Hexagonal NbAu3 from first principles

This crystal was derived from NbPd3 (P63/mmc) by replacing Pd by Au.

Method
The geometry is from r2SCAN (our DFT code, 500 eV cutoff) under symmetry constraints. Values from PBEsol (our DFT code) follow a separate relaxation.

Computing times, on virtual CPUs of a shared Intel Xeon server
Method | k-points | One run
r2SCAN (our DFT code) | 8×8×8 | 1.7 min on 1 CPU
PBEsol (our DFT code) | 8×8×8 | 64 s on 1 CPU
rMS-RPBEl (VASP) | 8×8×8 | not given
r2SCAN+SOC (our DFT code) | 8×8×8 | 93 s on 2 CPUs
HSE06 (our DFT code) | 7×7×7 | 1.8 min on 8 CPUs
PBEsol+DMFT (w2dynamics) | 8×8×8 | not given
One run is the wall time to compute the 8-atom cell from scratch, at fixed geometry with those k-points, plus any analysis of its bands, orbitals and charges, which differs between methods. DMFT's k-points and times are for primitive cells, which can have fewer atoms, and one run covers its bands and all the iterations of its loop.

The resistivity is only the part that phonons cause in a perfect, ordered crystal, by the Boltzmann equation with harmonic phonons and no thermal expansion. In tests, half of 74 compounds measured 1.1 to 2 times r2SCAN's value, or 1.2 to 2.1 times PBEsol's, in part from their defects. A quarter measured more, carbides often several times as much, and a few about a third less than was computed. Spin-orbit coupling is left out, and can matter with Au: in tests with Ta, W, Re, Ir and Pt, leaving it out put the resistivity 4 to 36% low. With a mean free path under about 3 nm a real metal's resistivity begins to saturate. That is left out, and may be why PBEsol puts titanium's and vanadium's about 25% high. The mean over directions is the inverse of the mean conductivity, and is near a polycrystal's value.

Structure
The crystal is hexagonal (P63/mmc). Its primitive cell in extended XYZ format, in Å:
8
Lattice="5.9511 0 0 -2.9756 5.1538 0 0 0 4.5932" pbc="T T T"
Nb 0 3.436 1.148
Nb 2.976 1.718 3.445
Au 2.976 3.405 1.148
Au 0 1.749 3.445
Au -1.461 4.28 3.445
Au 4.437 0.874 1.148
Au 1.514 0.874 1.148
Au 1.461 4.28 3.445

Stability
At 0 K, r2SCAN finds an imaginary vibration in a supercell of 96 atoms, which may only come from too few k-points, though PBEsol finds no imaginary vibration in a supercell of 96 atoms.

Properties
Method | Formation energy (eV/atom) | Volume per atom (Å³) | Resistivity from phonons at 300 K (mean over directions), in μΩ cm | Bulk modulus (GPa)
r2SCAN | 0.017 | 17.61 | n/a | n/a
PBEsol | −0.012 | 17.16 | 72.5 | 187

It has no band gap in r2SCAN. It has none in HSE06 either. Dynamical mean-field theory (PBEsol+DMFT in w2dynamics; U = 3 eV and J = 0.48 eV on Nb d) describes the paramagnet at 600 K. Such results depend on U and J. The paramagnet is a Fermi liquid. It has a mass enhancement of 1.3 and no large unscreened d moment.